Relaxed structures: ScSe2

One point defect at a time was put into a sheet of ScSe2: Se vacancy (3-fold site); Se vacancy (4-fold site). The perfect cell has 36 atoms. Its lattice was held, and the atoms relaxed.

A sheet of ScSe2, relaxed in r2SCAN+D3(BJ):
36
Lattice="5.5223 11.4084 0 -14.1521 0.1568 0 0 0 16.194" pbc="T T F"
Se -1.701 3.182 6.466
Se -8.777 3.261 6.466
Se -2.219 7.011 6.466
Se -9.295 7.09 6.466
Se -2.737 10.84 6.466
Se 4.34 10.762 6.466
Se -5.216 1.785 7.08
Se -12.292 1.863 7.08
Se 1.342 5.535 7.08
Se -5.734 5.614 7.08
Se -6.252 9.442 7.08
Se 0.824 9.364 7.08
Sc -2.597 1.086 7.816
Sc -9.673 1.165 7.816
Sc -3.115 4.915 7.816
Sc -10.191 4.994 7.816
Sc -3.633 8.744 7.816
Sc 3.443 8.666 7.816
Sc 0.042 3.402 8.378
Sc -7.034 3.48 8.378
Sc -0.476 7.231 8.378
Sc -7.552 7.309 8.378
Sc -8.07 11.138 8.378
Sc -0.994 11.06 8.378
Se -4.415 2.782 9.114
Se -11.491 2.861 9.114
Se 2.143 6.533 9.114
Se -4.933 6.611 9.114
Se -5.451 10.44 9.114
Se 1.625 10.362 9.114
Se -0.854 1.306 9.728
Se -7.93 1.384 9.728
Se -1.372 5.135 9.728
Se -8.448 5.213 9.728
Se -8.966 9.042 9.728
Se -1.89 8.964 9.728

A neutral Se vacancy (3-fold site) in a sheet of ScSe2, 36-atom cell, relaxed in HSE06:
35
Lattice="5.5677 11.4561 0 -14.2242 0.1361 0 0 0 16.194" pbc="T T F"
Se -9.693 6.83 6.095
Se 4.503 10.626 6.226
Se -1.593 3.218 6.363
Se -6.295 8.998 6.628
Se -2.58 7.308 6.682
Se -5.695 5.289 6.843
Se -2.961 11.37 6.957
Se 1.004 5.703 7.064
Se 0.657 9.463 7.1
Se -11.5 2.507 7.175
Se -5.185 1.714 7.261
Sc 3.412 8.652 7.517
Sc -2.317 0.952 7.597
Sc -3.092 4.928 7.701
Sc -10.702 5.065 7.724
Sc -7.68 7.065 7.754
Sc -4.047 9.219 8.038
Sc -7.749 10.622 8.137
Sc 0.032 3.455 8.387
Sc -0.763 7.417 8.471
Sc -0.969 11.159 8.648
Sc -9.739 1.249 8.85
Sc -6.471 3.608 8.811
Se -5.28 6.131 9.034
Se 2.003 6.728 8.992
Se 1.801 10.391 8.987
Se -3.996 2.669 9.111
Se -8.627 4.951 9.189
Se -0.47 1.069 9.35
Se -8.96 8.7 9.366
Se -11.7 3.181 9.452
Se -1.459 5.132 9.725
Se -5.533 10.762 9.7
Se -2.028 9.125 9.905
Se -7.521 1.587 10.19

A neutral Se vacancy (3-fold site) in a sheet of ScSe2, 36-atom cell, relaxed in PBEsol:
35
Lattice="5.4034 11.2455 0 -13.972 0.2149 0 0 0 16.194" pbc="T T F"
Se -9.586 6.734 6.059
Se 4.403 10.435 6.184
Se -1.505 3.196 6.32
Se -6.218 8.914 6.607
Se -2.53 7.282 6.68
Se -5.613 5.267 6.776
Se -2.944 11.264 7.021
Se 0.879 5.581 7.087
Se 0.552 9.301 7.123
Se -5.104 1.7 7.254
Se -11.442 2.43 7.27
Sc -2.287 0.941 7.536
Sc 3.283 8.481 7.458
Sc -3.045 4.884 7.607
Sc -10.605 4.993 7.7
Sc -7.597 6.976 7.709
Sc -4.034 9.113 8.074
Sc -7.652 10.526 8.119
Sc -0.011 3.383 8.441
Sc -0.792 7.313 8.534
Sc -0.981 10.998 8.726
Sc -6.324 3.598 8.779
Sc -9.528 1.361 8.911
Se -5.194 6.137 8.96
Se 1.949 6.615 8.996
Se 1.766 10.228 8.983
Se -3.852 2.71 9.067
Se -8.528 4.837 9.135
Se -8.86 8.59 9.321
Se -0.532 0.999 9.37
Se -11.552 3.175 9.53
Se -1.546 5.033 9.742
Se -5.495 10.65 9.725
Se -2.075 8.988 9.965
Se -7.32 1.628 10.262

A neutral Se vacancy (3-fold site) in a sheet of ScSe2, 36-atom cell, relaxed in r2SCAN:
35
Lattice="5.5709 11.4761 0 -14.2324 0.1363 0 0 0 16.194" pbc="T T F"
Se -9.699 6.84 6.088
Se 4.502 10.654 6.224
Se -1.586 3.227 6.362
Se -6.297 9.026 6.617
Se -2.564 7.321 6.68
Se -5.695 5.307 6.839
Se -2.965 11.371 6.968
Se 1.002 5.706 7.066
Se 0.651 9.479 7.102
Se -11.522 2.493 7.182
Se -5.2 1.72 7.267
Sc 3.409 8.67 7.504
Sc -2.324 0.958 7.596
Sc -3.089 4.94 7.692
Sc -10.71 5.067 7.721
Sc -7.682 7.082 7.736
Sc -4.053 9.216 8.041
Sc -7.752 10.647 8.133
Sc 0.037 3.458 8.395
Sc -0.753 7.426 8.477
Sc -0.972 11.175 8.662
Sc -6.474 3.626 8.82
Sc -9.755 1.238 8.858
Se -5.273 6.177 9.026
Se 2.017 6.739 8.993
Se 1.807 10.412 8.99
Se -3.994 2.688 9.112
Se -8.633 4.97 9.183
Se -0.478 1.068 9.352
Se -8.962 8.721 9.35
Se -11.702 3.178 9.463
Se -1.461 5.133 9.726
Se -5.54 10.765 9.708
Se -2.026 9.129 9.911
Se -7.535 1.593 10.19

A neutral Se vacancy (3-fold site) in a sheet of ScSe2, 36-atom cell, relaxed in r2SCAN+D3(BJ):
35
Lattice="5.5223 11.4084 0 -14.1521 0.1568 0 0 0 16.194" pbc="T T F"
Se -9.652 6.806 6.076
Se 4.464 10.601 6.207
Se -1.569 3.215 6.35
Se -6.274 9.01 6.594
Se -2.539 7.297 6.664
Se -5.671 5.298 6.834
Se -2.967 11.316 6.981
Se 0.986 5.667 7.064
Se 0.628 9.432 7.099
Se -11.486 2.461 7.202
Se -5.184 1.725 7.268
Sc 3.374 8.618 7.487
Sc -2.324 0.956 7.584
Sc -3.072 4.923 7.676
Sc -10.655 5.039 7.714
Sc -7.645 7.069 7.727
Sc -4.052 9.15 8.047
Sc -7.719 10.623 8.124
Sc 0.031 3.432 8.401
Sc -0.75 7.39 8.484
Sc -0.981 11.118 8.676
Sc -6.444 3.63 8.827
Sc -9.704 1.231 8.878
Se -5.237 6.193 9.011
Se 2.007 6.696 8.991
Se 1.787 10.354 8.99
Se -3.969 2.693 9.109
Se -8.594 4.973 9.196
Se -8.927 8.697 9.341
Se -0.499 1.054 9.363
Se -11.64 3.169 9.478
Se -1.469 5.105 9.73
Se -5.531 10.69 9.728
Se -2.031 9.074 9.925
Se -7.489 1.602 10.208

A neutral Se vacancy (4-fold site) in a sheet of ScSe2, 36-atom cell, relaxed in HSE06:
35
Lattice="5.5677 11.4561 0 -14.2242 0.1361 0 0 0 16.194" pbc="T T F"
Se -8.786 3.225 6.448
Se -1.691 3.208 6.532
Se -2.223 7.028 6.501
Se -9.429 7.06 6.507
Se -2.67 10.847 6.46
Se 4.472 10.851 6.592
Se -5.197 1.781 7.11
Se -5.764 5.637 7.068
Se 1.297 5.61 7.091
Se -6.241 9.553 7.113
Se 0.908 9.399 7.152
Sc -9.659 1.116 7.81
Sc -10.329 4.874 7.77
Sc -3.611 8.794 7.834
Sc -2.576 1.106 7.892
Sc -3.137 4.956 7.856
Sc 3.529 8.746 7.905
Se -11.93 2.374 8.146
Sc -7.613 7.303 8.346
Sc -7.072 3.49 8.357
Sc 0.01 3.483 8.446
Sc -0.472 7.259 8.415
Sc -0.944 11.096 8.391
Sc -7.981 11.307 8.489
Se -4.451 2.816 9.137
Se 2.156 6.5 9.139
Se -4.989 6.653 9.096
Se -5.38 10.442 9.161
Se 1.681 10.416 9.18
Se -7.954 1.388 9.719
Se -8.551 5.199 9.662
Se -1.86 9.025 9.747
Se -8.88 9.124 9.747
Se -0.865 1.371 9.804
Se -1.415 5.208 9.79

A neutral Se vacancy (4-fold site) in a sheet of ScSe2, 36-atom cell, relaxed in PBEsol:
35
Lattice="5.4034 11.2455 0 -13.972 0.2149 0 0 0 16.194" pbc="T T F"
Se -8.621 3.23 6.443
Se -2.615 10.695 6.444
Se -1.631 3.179 6.525
Se -2.181 6.939 6.484
Se -9.285 6.99 6.506
Se 4.36 10.658 6.576
Se -5.722 5.588 7.048
Se -5.133 1.788 7.1
Se 1.211 5.515 7.077
Se -6.186 9.474 7.107
Se 0.822 9.245 7.157
Sc -9.493 1.119 7.771
Sc -10.194 4.824 7.776
Sc -3.13 4.886 7.815
Sc -3.595 8.673 7.804
Sc -2.541 1.094 7.866
Sc 3.413 8.58 7.888
Se -11.734 2.4 8.148
Sc -6.963 3.486 8.381
Sc -7.514 7.245 8.364
Sc -0.506 7.152 8.444
Sc -0.97 10.939 8.429
Sc -0.013 3.461 8.487
Sc -7.88 11.213 8.486
Se -4.371 2.792 9.144
Se 2.083 6.354 9.147
Se -4.921 6.579 9.089
Se 1.62 10.238 9.198
Se -5.31 10.305 9.179
Se -7.867 1.4 9.725
Se -8.455 5.166 9.679
Se -8.79 9.047 9.749
Se -0.891 1.348 9.811
Se -1.491 5.133 9.806
Se -1.918 8.887 9.763

A neutral Se vacancy (4-fold site) in a sheet of ScSe2, 36-atom cell, relaxed in r2SCAN:
35
Lattice="5.5709 11.4761 0 -14.2324 0.1363 0 0 0 16.194" pbc="T T F"
Se -8.792 3.232 6.444
Se -1.68 3.215 6.54
Se -2.219 7.042 6.502
Se -9.435 7.074 6.51
Se -2.661 10.865 6.458
Se 4.478 10.873 6.598
Se -5.202 1.782 7.107
Se -5.773 5.646 7.062
Se 1.29 5.616 7.088
Se -6.244 9.58 7.11
Se 0.906 9.412 7.153
Sc -9.668 1.112 7.799
Sc -10.34 4.88 7.768
Sc -3.613 8.811 7.829
Sc -2.577 1.11 7.895
Sc -3.144 4.965 7.851
Sc 3.529 8.763 7.905
Se -11.939 2.376 8.146
Sc -7.615 7.315 8.347
Sc -7.076 3.495 8.354
Sc -0.471 7.27 8.419
Sc -0.94 11.115 8.395
Sc 0.013 3.494 8.458
Sc -7.979 11.331 8.494
Se -4.452 2.823 9.139
Se 2.157 6.502 9.143
Se -4.989 6.668 9.093
Se 1.688 10.435 9.185
Se -5.374 10.463 9.165
Se -7.969 1.389 9.711
Se -8.558 5.206 9.657
Se -1.865 9.04 9.745
Se -8.885 9.139 9.745
Se -0.867 1.372 9.809
Se -1.428 5.218 9.791

A neutral Se vacancy (4-fold site) in a sheet of ScSe2, 36-atom cell, relaxed in r2SCAN+D3(BJ):
35
Lattice="5.5223 11.4084 0 -14.1521 0.1568 0 0 0 16.194" pbc="T T F"
Se -8.739 3.228 6.432
Se -1.664 3.202 6.537
Se -2.207 7.01 6.495
Se -9.386 7.052 6.502
Se -2.645 10.81 6.45
Se 4.445 10.814 6.592
Se -5.177 1.783 7.105
Se -5.752 5.629 7.057
Se 1.268 5.587 7.083
Se -6.223 9.548 7.109
Se 0.885 9.364 7.154
Sc -9.616 1.111 7.785
Sc -10.294 4.861 7.759
Sc -3.136 4.941 7.844
Sc -3.607 8.767 7.823
Sc -2.565 1.105 7.894
Sc 3.497 8.71 7.901
Se -11.877 2.379 8.137
Sc -7.042 3.49 8.356
Sc -0.479 7.237 8.427
Sc -7.583 7.292 8.351
Sc -0.948 11.063 8.405
Sc 0.008 3.485 8.47
Sc -7.945 11.295 8.498
Se -4.43 2.813 9.143
Se 2.137 6.456 9.144
Se -4.969 6.639 9.095
Se -5.353 10.416 9.17
Se 1.666 10.375 9.193
Se -7.94 1.393 9.715
Se -8.528 5.189 9.661
Se -0.871 1.367 9.82
Se -1.442 5.195 9.801
Se -1.878 8.994 9.755
Se -8.853 9.106 9.752
